Relaxed structures: In4SnO8

In In4SnO8, every Sn atom was replaced by Si or Hf. Each began in the structure of In4SnO8, and the atoms and the lattice relaxed within its symmetry.

In4SnO8 (C2/m), relaxed in SG4 (VASP):
{"group": "C2/m", "cell": {"a": 12.704, "b": 3.318, "c": 10.425, "beta": 123.86}, "sites": [["In", "4i", 0.0361, 0.5, 0.7326], ["In", "4i", 0.2403, 0, 0.6336], ["O", "4i", 0.0817, 0.5, 0.9575], ["O", "4i", 0.1202, 0, 0.7123], ["O", "4i", 0.1331, 0, 0.2329], ["O", "4i", 0.1453, 0.5, 0.4718], ["Sn", "2a", 0, 0, 0]]}

In4SnO8 (C2/m), relaxed in r2SCAN+D3(BJ) (our DFT code):
{"group": "C2/m", "cell": {"a": 12.623, "b": 3.308, "c": 10.427, "beta": 124.41}, "sites": [["In", "4i", 0.0395, 0.5, 0.7361], ["In", "4i", 0.2397, 0, 0.6324], ["O", "4i", 0.0828, 0.5, 0.9594], ["O", "4i", 0.1218, 0, 0.7134], ["O", "4i", 0.1332, 0, 0.2327], ["O", "4i", 0.1437, 0.5, 0.47], ["Sn", "2a", 0, 0, 0]]}

In4SnO8 (C2/m), relaxed in HSE06 (our DFT code):
{"group": "C2/m", "cell": {"a": 13.33, "b": 3.332, "c": 10.312, "beta": 125.13}, "sites": [["In", "4i", 0.0374, 0.5, 0.718], ["In", "4i", 0.2427, 0, 0.6382], ["O", "4i", 0.0578, 0.5, 0.9306], ["O", "4i", 0.111, 0, 0.6931], ["O", "4i", 0.1482, 0.5, 0.4652], ["O", "4i", 0.1564, 0, 0.2185], ["Sn", "2a", 0, 0, 0]]}

In4SnO8 (C2/m), relaxed in LDA (SIESTA) (doubtful: it relaxed to a cell whose proportions differ from the given one's by over 8%):
{"group": "C2/m", "cell": {"a": 12.183, "b": 3.285, "c": 10.505, "beta": 124.05}, "sites": [["In", "4i", 0.0398, 0.5, 0.7456], ["In", "4i", 0.2374, 0, 0.6287], ["O", "4i", 0.0966, 0.5, 0.9747], ["O", "4i", 0.1163, 0, 0.2385], ["O", "4i", 0.1306, 0, 0.7269], ["O", "4i", 0.1417, 0.5, 0.4725], ["Sn", "2a", 0, 0, 0]]}

In4SiO8 (C2/m), unstable to distortion according to a learned potential, relaxed in SG4 (VASP):
{"group": "C2/m", "cell": {"a": 13.124, "b": 3.176, "c": 10.069, "beta": 126.88}, "sites": [["In", "4i", 0.0419, 0.5, 0.7435], ["In", "4i", 0.2477, 0, 0.6484], ["O", "4i", 0.0742, 0.5, 0.9704], ["O", "4i", 0.1189, 0, 0.2082], ["O", "4i", 0.1282, 0, 0.722], ["O", "4i", 0.147, 0.5, 0.4693], ["Si", "2a", 0, 0, 0]]}

In4SiO8 (C2/m), unstable to distortion according to a learned potential, relaxed in HSE06 (our DFT code):
{"group": "C2/m", "cell": {"a": 13.372, "b": 3.188, "c": 10.064, "beta": 127.66}, "sites": [["In", "4i", 0.0434, 0.5, 0.7371], ["In", "4i", 0.248, 0, 0.6487], ["O", "4i", 0.061, 0.5, 0.9525], ["O", "4i", 0.1241, 0, 0.7132], ["O", "4i", 0.1312, 0, 0.2006], ["O", "4i", 0.1476, 0.5, 0.4662], ["Si", "2a", 0, 0, 0]]}

In4HfO8 (C2/m), relaxed in PBEsol (our DFT code) (doubtful: two programs disagree under PBEsol):
{"group": "C2/m", "cell": {"a": 13.454, "b": 3.326, "c": 10.326, "beta": 124.47}, "sites": [["Hf", "2a", 0, 0, 0], ["In", "4i", 0.0339, 0.5, 0.7123], ["In", "4i", 0.2423, 0, 0.6383], ["O", "4i", 0.0524, 0.5, 0.9243], ["O", "4i", 0.1093, 0, 0.69], ["O", "4i", 0.1493, 0.5, 0.4648], ["O", "4i", 0.16, 0, 0.2171]]}

In4HfO8 (C2/m), relaxed in SG4 (VASP):
{"group": "C2/m", "cell": {"a": 13.46, "b": 3.323, "c": 10.322, "beta": 124.37}, "sites": [["Hf", "2a", 0, 0, 0], ["In", "4i", 0.0334, 0.5, 0.7126], ["In", "4i", 0.2427, 0, 0.6387], ["O", "4i", 0.0529, 0.5, 0.9257], ["O", "4i", 0.1098, 0, 0.6911], ["O", "4i", 0.1494, 0.5, 0.4655], ["O", "4i", 0.1584, 0, 0.2169]]}

In4HfO8 (C2/m), relaxed in r2SCAN+D3(BJ) (our DFT code):
{"group": "C2/m", "cell": {"a": 13.324, "b": 3.328, "c": 10.353, "beta": 124.67}, "sites": [["Hf", "2a", 0, 0, 0], ["In", "4i", 0.0367, 0.5, 0.7166], ["In", "4i", 0.2417, 0, 0.6362], ["O", "4i", 0.0565, 0.5, 0.9284], ["O", "4i", 0.111, 0, 0.6922], ["O", "4i", 0.1475, 0.5, 0.4638], ["O", "4i", 0.1586, 0, 0.2201]]}

In4HfO8 (C2/m), relaxed in HSE06 (our DFT code):
{"group": "C2/m", "cell": {"a": 13.427, "b": 3.329, "c": 10.34, "beta": 124.62}, "sites": [["Hf", "2a", 0, 0, 0], ["In", "4i", 0.0349, 0.5, 0.7128], ["In", "4i", 0.2421, 0, 0.6379], ["O", "4i", 0.0518, 0.5, 0.9229], ["O", "4i", 0.1087, 0, 0.6894], ["O", "4i", 0.1486, 0.5, 0.4639], ["O", "4i", 0.161, 0, 0.2177]]}

In4HfO8 (C2/m), relaxed in LDA (SIESTA):
{"group": "C2/m", "cell": {"a": 13.34, "b": 3.316, "c": 10.268, "beta": 124.46}, "sites": [["Hf", "2a", 0, 0, 0], ["In", "4i", 0.0341, 0.5, 0.7143], ["In", "4i", 0.2425, 0, 0.6379], ["O", "4i", 0.0545, 0.5, 0.9282], ["O", "4i", 0.1098, 0, 0.6906], ["O", "4i", 0.1495, 0.5, 0.4659], ["O", "4i", 0.1567, 0, 0.2189]]}
